Relaxed structures: TaP

In TaP, every Ta atom was replaced by Nb, Mo or W. Each began in the structure of TaP, and the atoms and the lattice relaxed within its symmetry.

MoP (I41md), relaxed in PBE (Quantum ESPRESSO):
{"group": "I4_1md", "cell": {"a": 3.222, "c": 11.234}, "sites": [["Mo", "4a", 0, 0, 0.2507], ["P", "4a", 0, 0, 0.8333]]}

WP (I41md), relaxed in PBE (Quantum ESPRESSO):
{"group": "I4_1md", "cell": {"a": 3.235, "c": 11.215}, "sites": [["P", "4a", 0, 0, 0.8332], ["W", "4a", 0, 0, 0.2508]]}

MoP (I41md), held on the lattice of TaP, relaxed in PBE (Quantum ESPRESSO):
{"group": "I4_1md", "cell": {"a": 3.335, "c": 11.429}, "sites": [["Mo", "4a", 0, 0, 0.2511], ["P", "4a", 0, 0, 0.8329]]}
